Relaxed structures: MgZrIrCo

In MgZrIrCo, one Co atom in 8 was replaced by Ni or Pt. All runs used one cell of 32 atoms, in which the atoms and the lattice relaxed.

Ni substituting for Co in MgZrIrCo (F-43m), 1 in 8, spin-polarized, relaxed in r2SCAN:
{"group": "F-43m", "cell": {"a": 12.64}, "sites": [["Co", "4c", 0.25, 0.25, 0.25], ["Co", "24f", 0, 0, 0.2498], ["Ir", "4a", 0, 0, 0], ["Ir", "4b", 0, 0, 0.5], ["Ir", "24g", 0.0001, 0.25, 0.75], ["Mg", "16e", 0.1249, 0.1249, 0.6249], ["Mg", "16e", 0.125, 0.125, 0.125], ["Ni", "4d", 0.25, 0.25, 0.75], ["Zr", "16e", 0.1243, 0.1243, 0.8757], ["Zr", "16e", 0.1245, 0.1245, 0.3755]]}

Ni substituting for Co in MgZrIrCo (F-43m), 1 in 8, spin-polarized, relaxed in PBEsol:
{"group": "F-43m", "cell": {"a": 12.499}, "sites": [["Co", "4c", 0.25, 0.25, 0.25], ["Co", "24f", 0, 0, 0.2498], ["Ir", "4a", 0, 0, 0], ["Ir", "4b", 0, 0, 0.5], ["Ir", "24g", 0, 0.25, 0.75], ["Mg", "16e", 0.1249, 0.1249, 0.6249], ["Mg", "16e", 0.1252, 0.1252, 0.1252], ["Ni", "4d", 0.25, 0.25, 0.75], ["Zr", "16e", 0.1244, 0.1244, 0.8756], ["Zr", "16e", 0.1251, 0.1251, 0.3749]]}

Pt substituting for Co in MgZrIrCo (F-43m), 1 in 8, spin-polarized, relaxed in r2SCAN:
{"group": "F-43m", "cell": {"a": 12.673}, "sites": [["Co", "4c", 0.25, 0.25, 0.25], ["Co", "24f", 0, 0, 0.2496], ["Ir", "4a", 0, 0, 0], ["Ir", "4b", 0, 0, 0.5], ["Ir", "24g", 0.0006, 0.25, 0.25], ["Mg", "16e", 0.1239, 0.1239, 0.6239], ["Mg", "16e", 0.1254, 0.1254, 0.1254], ["Pt", "4d", 0.25, 0.25, 0.75], ["Zr", "16e", 0.1229, 0.1229, 0.8771], ["Zr", "16e", 0.1247, 0.1247, 0.3753]]}

Pt substituting for Co in MgZrIrCo (F-43m), 1 in 8, spin-polarized, relaxed in PBEsol:
{"group": "F-43m", "cell": {"a": 12.536}, "sites": [["Co", "4c", 0.25, 0.25, 0.25], ["Co", "24f", 0, 0, 0.2495], ["Ir", "4a", 0, 0, 0], ["Ir", "4b", 0, 0, 0.5], ["Ir", "24g", 0.0003, 0.25, 0.25], ["Mg", "16e", 0.1237, 0.1237, 0.6237], ["Mg", "16e", 0.1256, 0.1256, 0.1256], ["Pt", "4d", 0.25, 0.25, 0.75], ["Zr", "16e", 0.1226, 0.1226, 0.8774], ["Zr", "16e", 0.125, 0.125, 0.375]]}
